Relaxed structures: BaMgF2Cl2

In BaMgF2Cl2, one Cl atom in 8 (site 2 of 4) was replaced by O or Se. All runs used one cell of 24 atoms, in which the atoms and the lattice relaxed.

BaMgF2Cl2 (Cm), relaxed in PBE (VASP):
{"group": "Cm", "cell": {"a": 18.815, "b": 4.098, "c": 6.943, "beta": 99.69}, "sites": [["Ba", "2a", 0.1727, 0.5, 0.582], ["Ba", "2a", 0.4102, 0, 0.1777], ["Cl", "2a", 0.0067, 0, 0.4875], ["Cl", "2a", 0.1476, 0, 0.8957], ["Cl", "2a", 0.3127, 0.5, 0.912], ["Cl", "2a", 0.3258, 0.5, 0.4228], ["F", "2a", 0.0667, 0.5, 0.1957], ["F", "2a", 0.16, 0, 0.368], ["F", "2a", 0.4228, 0, 0.7608], ["F", "2a", 0.4778, 0.5, 0.0109], ["Mg", "2a", 0.0782, 0, 0.1543], ["Mg", "2a", 0.4183, 0.5, 0.7316]]}

BaMgF2Cl2 (started in Cm), relaxed in PW91 (SIESTA):
24
Lattice="-0.6129 4.106 6.9719 -0.6115 -4.103 6.9702 9.0834 -2.054 -0.7851" pbc="T T T"
Mg 1.381 0.002 0.946
F 2.789 0 2.296
Cl 5.638 -2.054 2.407
Cl -0.103 0 3.395
Ba 2.634 -2.052 3.753
Mg 7.134 -2.051 4.442
F 7.246 -4.104 4.678
F 7.245 0 4.678
Cl 5.048 -2.053 5.843
Cl 5.047 2.051 5.844
Cl 2.206 -4.105 6.019
Cl 2.205 -0.001 6.019
F 8.034 -2.052 6.339
F 8.033 2.052 6.34
Ba 6.685 -4.105 7.532
Ba 6.684 -0.001 7.532
Mg 0.769 0.004 7.917
F 0.486 -2.05 8.28
F 0.485 2.054 8.281
F 2.177 0.002 9.267
Cl 5.025 -2.053 9.378
Cl -0.715 0.001 10.366
Ba 2.022 -2.051 10.724
Mg 6.521 -2.049 11.413

O substituting for Cl (site 2 of 4) in BaMgF2Cl2 (Cm), 1 in 8, spin-polarized, relaxed in PBE (VASP):
24
Lattice="-0.6593 4.0786 6.8157 -0.6608 -4.0784 6.8155 9.5499 -2.0375 -0.7915" pbc="T T T"
Mg 1.452 -0.005 0.877
Cl 5.824 -2.022 2.273
O 8.352 -2.03 2.357
F 2.63 -0.007 2.414
Ba 3.034 -2.086 3.762
Mg 7.637 -2.025 4.259
F 7.631 -4.096 4.506
F 7.671 0.023 4.502
Cl 1.749 0.046 5.58
Cl 5.452 -1.991 5.673
Cl 5.474 1.999 5.717
Cl 2.432 -4.128 5.982
F 8.553 2.047 6.142
F 8.463 -2.044 6.184
Ba 7.136 -4.11 7.461
Ba 7.158 0.033 7.493
Mg 0.705 0.001 7.774
F 0.532 -2.068 8.084
F 0.5 2.069 8.111
F 2.216 0.003 8.998
Cl 5.383 -2.047 9.165
Cl -0.712 0.004 10.206
Ba 2.499 -2.006 10.503
Mg 6.934 -2.044 11.157

O substituting for Cl (site 2 of 4) in BaMgF2Cl2 (Cm), 1 in 8, spin-polarized, relaxed in PW91 (SIESTA):
24
Lattice="-0.6398 4.0976 6.8611 -0.6215 -4.093 6.8601 9.1589 -2.0691 -0.7941" pbc="T T T"
F 8.808 -2.058 -0.645
Mg 1.43 0.006 0.922
Cl 5.58 -2.055 2.277
O 8.119 -2.049 2.333
F 2.612 -0.002 2.456
Ba 2.802 -2.116 3.764
Mg 7.438 -2.049 4.273
F 7.356 -4.141 4.579
F 7.456 -0.009 4.58
Cl 1.358 0.043 5.445
Cl 5.174 -1.963 5.682
Cl 5.139 1.901 5.73
Cl 2.484 -4.131 6.104
F 8.054 -2.083 6.343
Ba 6.768 -4.162 7.443
Ba 6.827 0.011 7.54
Mg 0.737 0.015 7.808
F 0.55 -2.062 8.2
F 0.503 2.08 8.22
F 2.283 0.026 8.967
Cl 5.141 -2.093 9.219
Cl -0.546 0.001 10.316
Ba 2.221 -1.958 10.548
Mg 6.655 -2.095 11.234

Se substituting for Cl (site 2 of 4) in BaMgF2Cl2 (Cm), 1 in 8, spin-polarized, relaxed in PBE (VASP):
24
Lattice="-0.6732 4.1391 6.9632 -0.673 -4.136 6.9614 9.3126 -2.0692 -0.8462" pbc="T T T"
Mg 1.412 0.01 0.929
F 2.861 -0.007 2.238
Cl 5.878 -2.078 2.37
Se -0.067 0.005 3.593
Ba 2.753 -2.095 3.673
Mg 7.253 -2.061 4.464
F 7.269 -4.168 4.71
F 7.302 0.034 4.701
Cl 5.137 -2.032 5.809
Cl 1.965 0.01 5.819
Cl 5.148 2.036 5.84
Cl 2.141 -4.142 5.943
F 8.174 -2.076 6.29
F 8.221 2.077 6.29
Ba 6.813 -4.125 7.484
Ba 6.865 -0.01 7.5
Mg 0.683 -0.006 7.879
F 0.526 -2.045 8.162
F 0.505 2.045 8.169
F 2.143 0.006 9.153
Cl 5.131 -2.056 9.363
Cl -0.848 -0.002 10.333
Ba 2.143 -2.044 10.633
Mg 6.594 -2.069 11.405

Se substituting for Cl (site 2 of 4) in BaMgF2Cl2 (Cm), 1 in 8, spin-polarized, relaxed in PW91 (SIESTA):
24
Lattice="-0.6558 4.1417 6.9886 -0.6552 -4.1391 6.9871 9.1035 -2.071 -0.8459" pbc="T T T"
F 8.668 -2.06 -0.632
Mg 1.419 0.011 0.93
F 2.868 -0.003 2.245
Cl 5.694 -2.082 2.365
Ba 2.653 -2.11 3.645
Se -0.059 0.008 3.607
Mg 7.061 -2.062 4.488
F 7.1 -4.171 4.769
F 7.147 0.032 4.763
Cl 1.984 0.004 5.818
Cl 4.956 -2.022 5.851
Cl 4.978 2.026 5.869
Cl 2.152 -4.142 5.959
F 7.963 -2.081 6.345
Ba 6.631 -4.13 7.501
Ba 6.696 -0.009 7.524
Mg 0.707 -0.01 7.886
F 0.51 -2.049 8.22
F 0.494 2.048 8.223
F 2.188 0.003 9.141
Cl 5.015 -2.056 9.385
Cl -0.759 -0.006 10.366
Ba 2.044 -2.031 10.639
Mg 6.45 -2.073 11.456
